Relaxed structures: Rb2TlI3

Biaxial strain was applied to Rb2TlI3 in the (001) plane. Positive strain is tensile. Indices refer to the conventional cell of the ordered crystal (Immm). On the cubic axes of the simpler crystal in which Rb and Tl aren't told apart, (001) is of the type {110}. The atoms and the rest of the lattice relaxed, so that the only stress is the imposed one.

Rb2TlI3 (Immm), relaxed in LDA (our DFT code):
{"group": "Immm", "cell": {"a": 4.931, "b": 6.972, "c": 14.857}, "sites": [["I", "2d", 0, 0.5, 0], ["I", "4j", 0, 0.5, 0.3413], ["Rb", "4i", 0, 0, 0.3317], ["Tl", "2a", 0, 0, 0]]}

Rb2TlI3 (Immm), relaxed in HISS+SOC (our DFT code):
{"group": "Immm", "cell": {"a": 5.142, "b": 7.263, "c": 15.453}, "sites": [["I", "2d", 0, 0.5, 0], ["I", "4j", 0, 0.5, 0.341], ["Rb", "4i", 0, 0, 0.3325], ["Tl", "2a", 0, 0, 0]]}

Rb2TlI3 (Immm), -1.5% biaxial strain in the (001) plane, relaxed in HSE06 (our DFT code):
{"group": "Immm", "cell": {"a": 5.107, "b": 7.217, "c": 15.768}, "sites": [["I", "2d", 0, 0.5, 0], ["I", "4j", 0, 0.5, 0.3398], ["Rb", "4i", 0, 0, 0.3328], ["Tl", "2a", 0, 0, 0]]}

Rb2TlI3 (Immm), -1.5% biaxial strain in the (001) plane, relaxed in PBEsol (VASP):
{"group": "Immm", "cell": {"a": 4.984, "b": 7.039, "c": 15.413}, "sites": [["I", "2d", 0, 0.5, 0], ["I", "4j", 0, 0.5, 0.342], ["Rb", "4i", 0, 0, 0.332], ["Tl", "2a", 0, 0, 0]]}

Rb2TlI3 (Immm), -1.5% biaxial strain in the (001) plane, relaxed in r2SCAN (our DFT code):
{"group": "Immm", "cell": {"a": 5.071, "b": 7.169, "c": 15.665}, "sites": [["I", "2d", 0, 0.5, 0], ["I", "4j", 0, 0.5, 0.34], ["Rb", "4i", 0, 0, 0.3325], ["Tl", "2a", 0, 0, 0]]}

Rb2TlI3 (Immm), -1.5% biaxial strain in the (001) plane, relaxed in LDA (our DFT code):
{"group": "Immm", "cell": {"a": 4.859, "b": 6.868, "c": 15.06}, "sites": [["I", "2d", 0, 0.5, 0], ["I", "4j", 0, 0.5, 0.3412], ["Rb", "4i", 0, 0, 0.3317], ["Tl", "2a", 0, 0, 0]]}

Rb2TlI3 (Immm), -1.5% biaxial strain in the (001) plane, relaxed in HISS+SOC (our DFT code):
{"group": "Immm", "cell": {"a": 5.066, "b": 7.154, "c": 15.653}, "sites": [["I", "2d", 0, 0.5, 0], ["I", "4j", 0, 0.5, 0.3409], ["Rb", "4i", 0, 0, 0.3325], ["Tl", "2a", 0, 0, 0]]}

Rb2TlI3 (Immm), -0.75% biaxial strain in the (001) plane, relaxed in HSE06 (our DFT code):
{"group": "Immm", "cell": {"a": 5.146, "b": 7.272, "c": 15.665}, "sites": [["I", "2d", 0, 0.5, 0], ["I", "4j", 0, 0.5, 0.3398], ["Rb", "4i", 0, 0, 0.3328], ["Tl", "2a", 0, 0, 0]]}

Rb2TlI3 (Immm), -0.75% biaxial strain in the (001) plane, relaxed in PBEsol (VASP):
{"group": "Immm", "cell": {"a": 5.022, "b": 7.092, "c": 15.31}, "sites": [["I", "2d", 0, 0.5, 0], ["I", "4j", 0, 0.5, 0.3421], ["Rb", "4i", 0, 0, 0.332], ["Tl", "2a", 0, 0, 0]]}

Rb2TlI3 (Immm), -0.75% biaxial strain in the (001) plane, relaxed in r2SCAN (our DFT code):
{"group": "Immm", "cell": {"a": 5.11, "b": 7.224, "c": 15.562}, "sites": [["I", "2d", 0, 0.5, 0], ["I", "4j", 0, 0.5, 0.3401], ["Rb", "4i", 0, 0, 0.3325], ["Tl", "2a", 0, 0, 0]]}

Rb2TlI3 (Immm), -0.75% biaxial strain in the (001) plane, relaxed in LDA (our DFT code):
{"group": "Immm", "cell": {"a": 4.896, "b": 6.92, "c": 14.956}, "sites": [["I", "2d", 0, 0.5, 0], ["I", "4j", 0, 0.5, 0.3413], ["Rb", "4i", 0, 0, 0.3317], ["Tl", "2a", 0, 0, 0]]}

Rb2TlI3 (Immm), -0.75% biaxial strain in the (001) plane, relaxed in HISS+SOC (our DFT code):
{"group": "Immm", "cell": {"a": 5.104, "b": 7.208, "c": 15.551}, "sites": [["I", "2d", 0, 0.5, 0], ["I", "4j", 0, 0.5, 0.3409], ["Rb", "4i", 0, 0, 0.3325], ["Tl", "2a", 0, 0, 0]]}

Rb2TlI3 (Immm), +0.75% biaxial strain in the (001) plane, relaxed in HSE06 (our DFT code):
{"group": "Immm", "cell": {"a": 5.224, "b": 7.382, "c": 15.466}, "sites": [["I", "2d", 0, 0.5, 0], ["I", "4j", 0, 0.5, 0.34], ["Rb", "4i", 0, 0, 0.3327], ["Tl", "2a", 0, 0, 0]]}

Rb2TlI3 (Immm), +0.75% biaxial strain in the (001) plane, relaxed in PBEsol (VASP):
{"group": "Immm", "cell": {"a": 5.098, "b": 7.2, "c": 15.107}, "sites": [["I", "2d", 0, 0.5, 0], ["I", "4j", 0, 0.5, 0.3422], ["Rb", "4i", 0, 0, 0.332], ["Tl", "2a", 0, 0, 0]]}

Rb2TlI3 (Immm), +0.75% biaxial strain in the (001) plane, relaxed in r2SCAN (our DFT code):
{"group": "Immm", "cell": {"a": 5.187, "b": 7.333, "c": 15.36}, "sites": [["I", "2d", 0, 0.5, 0], ["I", "4j", 0, 0.5, 0.3403], ["Rb", "4i", 0, 0, 0.3324], ["Tl", "2a", 0, 0, 0]]}

Rb2TlI3 (Immm), +0.75% biaxial strain in the (001) plane, relaxed in LDA (our DFT code):
{"group": "Immm", "cell": {"a": 4.97, "b": 7.025, "c": 14.749}, "sites": [["I", "2d", 0, 0.5, 0], ["I", "4j", 0, 0.5, 0.3414], ["Rb", "4i", 0, 0, 0.3317], ["Tl", "2a", 0, 0, 0]]}

Rb2TlI3 (Immm), +0.75% biaxial strain in the (001) plane, relaxed in HISS+SOC (our DFT code):
{"group": "Immm", "cell": {"a": 5.182, "b": 7.317, "c": 15.352}, "sites": [["I", "2d", 0, 0.5, 0], ["I", "4j", 0, 0.5, 0.3411], ["Rb", "4i", 0, 0, 0.3325], ["Tl", "2a", 0, 0, 0]]}

Rb2TlI3 (Immm), +1.5% biaxial strain in the (001) plane, relaxed in HSE06 (our DFT code):
{"group": "Immm", "cell": {"a": 5.263, "b": 7.437, "c": 15.369}, "sites": [["I", "2d", 0, 0.5, 0], ["I", "4j", 0, 0.5, 0.3401], ["Rb", "4i", 0, 0, 0.3327], ["Tl", "2a", 0, 0, 0]]}

Rb2TlI3 (Immm), +1.5% biaxial strain in the (001) plane, relaxed in PBEsol (VASP):
{"group": "Immm", "cell": {"a": 5.136, "b": 7.253, "c": 15.007}, "sites": [["I", "2d", 0, 0.5, 0], ["I", "4j", 0, 0.5, 0.3423], ["Rb", "4i", 0, 0, 0.3319], ["Tl", "2a", 0, 0, 0]]}

Rb2TlI3 (Immm), +1.5% biaxial strain in the (001) plane, relaxed in r2SCAN (our DFT code):
{"group": "Immm", "cell": {"a": 5.226, "b": 7.388, "c": 15.261}, "sites": [["I", "2d", 0, 0.5, 0], ["I", "4j", 0, 0.5, 0.3404], ["Rb", "4i", 0, 0, 0.3324], ["Tl", "2a", 0, 0, 0]]}

Rb2TlI3 (Immm), +1.5% biaxial strain in the (001) plane, relaxed in LDA (our DFT code):
{"group": "Immm", "cell": {"a": 5.007, "b": 7.077, "c": 14.647}, "sites": [["I", "2d", 0, 0.5, 0], ["I", "4j", 0, 0.5, 0.3414], ["Rb", "4i", 0, 0, 0.3317], ["Tl", "2a", 0, 0, 0]]}

Rb2TlI3 (Immm), +1.5% biaxial strain in the (001) plane, relaxed in HISS+SOC (our DFT code):
{"group": "Immm", "cell": {"a": 5.22, "b": 7.372, "c": 15.255}, "sites": [["I", "2d", 0, 0.5, 0], ["I", "4j", 0, 0.5, 0.3412], ["Rb", "4i", 0, 0, 0.3325], ["Tl", "2a", 0, 0, 0]]}

Rb2TlI3 (Immm), +1.5% biaxial strain in the (001) plane, other dimensions held, relaxed in HSE06 (our DFT code):
{"group": "Immm", "cell": {"a": 5.263, "b": 7.437, "c": 15.562}, "sites": [["I", "2d", 0, 0.5, 0], ["I", "4j", 0, 0.5, 0.3402], ["Rb", "4i", 0, 0, 0.3329], ["Tl", "2a", 0, 0, 0]]}

Rb2TlI3 (Immm), +1.5% biaxial strain in the (001) plane, other dimensions held, relaxed in PBEsol (VASP):
{"group": "Immm", "cell": {"a": 5.136, "b": 7.253, "c": 15.208}, "sites": [["I", "2d", 0, 0.5, 0], ["I", "4j", 0, 0.5, 0.3425], ["Rb", "4i", 0, 0, 0.3322], ["Tl", "2a", 0, 0, 0]]}

Rb2TlI3 (Immm), +1.5% biaxial strain in the (001) plane, other dimensions held, relaxed in r2SCAN (our DFT code):
{"group": "Immm", "cell": {"a": 5.226, "b": 7.388, "c": 15.454}, "sites": [["I", "2d", 0, 0.5, 0], ["I", "4j", 0, 0.5, 0.3405], ["Rb", "4i", 0, 0, 0.3325], ["Tl", "2a", 0, 0, 0]]}

Rb2TlI3 (Immm), +1.5% biaxial strain in the (001) plane, other dimensions held, relaxed in LDA (our DFT code):
{"group": "Immm", "cell": {"a": 5.007, "b": 7.077, "c": 14.849}, "sites": [["I", "2d", 0, 0.5, 0], ["I", "4j", 0, 0.5, 0.3417], ["Rb", "4i", 0, 0, 0.3318], ["Tl", "2a", 0, 0, 0]]}

Rb2TlI3 (Immm), +1.5% biaxial strain in the (001) plane, other dimensions held, relaxed in HISS+SOC (our DFT code):
{"group": "Immm", "cell": {"a": 5.22, "b": 7.372, "c": 15.453}, "sites": [["I", "2d", 0, 0.5, 0], ["I", "4j", 0, 0.5, 0.3414], ["Rb", "4i", 0, 0, 0.3327], ["Tl", "2a", 0, 0, 0]]}
